Relaxed structures: VO2

Films of VO2 with (100) faces were cut to different thicknesses. Each has the bulk's composition, and bare surfaces. The in-plane lattice was held at the bulk's, and all atoms relaxed.

VO2 (P42/mnm), relaxed in PBEsol (Quantum ESPRESSO) (doubtful):
{"group": "P4_2/mnm", "cell": {"a": 4.562, "c": 2.738}, "sites": [["O", "4g", 0.2025, 0.7975, 0], ["V", "2b", 0, 0, 0.5]]}

The (100) surface of VO2 (P42/mnm), 4.6 Å film, relaxed in PBEsol (Quantum ESPRESSO) (doubtful):
6
Lattice="4.561 0 0 0 2.7385 0 0 0 17.138" pbc="T T F"
O 1.558 1.369 6.462
V 2.052 0 7.49
O 3.232 1.369 8.259
O 0.951 0 8.879
V 4.333 1.369 9.648
O 3.838 0 10.676

The (100) surface of VO2 (P42/mnm), 6.9 Å film, relaxed in PBEsol (Quantum ESPRESSO) (doubtful):
9
Lattice="4.561 0 0 0 2.7385 0 0 0 19.4235" pbc="T T F"
O 1.773 1.369 6.456
V 2.232 0 7.507
O 3.369 1.369 8.257
O 1.028 0 8.789
V 0 1.369 9.712
O 3.533 0 10.635
O 1.193 1.369 11.167
V 2.329 0 11.917
O 2.789 1.369 12.968

The (100) surface of VO2 (P42/mnm), 9.1 Å film, relaxed in PBEsol (Quantum ESPRESSO) (doubtful):
12
Lattice="4.561 0 0 0 2.7385 0 0 0 21.7091" pbc="T T F"
O 1.668 1.369 6.463
V 2.138 0 7.513
O 3.28 1.369 8.226
O 0.927 0 8.763
V 4.459 1.369 9.737
O 3.491 0 10.606
O 1.211 1.369 11.103
V 2.178 0 11.972
O 3.208 1.369 12.946
O 1 0 13.483
V 4.419 1.369 14.196
O 3.948 0 15.246

The (100) surface of VO2 (P42/mnm), 11.4 Å film, relaxed in PBEsol (Quantum ESPRESSO) (doubtful):
15
Lattice="4.561 0 0 0 2.7385 0 0 0 23.9947" pbc="T T F"
O 1.797 1.369 6.454
V 2.246 0 7.514
O 3.387 1.369 8.232
O 1.03 0 8.755
V 0.006 1.369 9.747
O 3.609 0 10.601
O 1.335 1.369 11.065
V 2.281 0 11.997
O 3.226 1.369 12.93
O 0.952 0 13.394
V 4.555 1.369 14.248
O 3.531 0 15.24
O 1.174 1.369 15.763
V 2.315 0 16.481
O 2.764 1.369 17.54
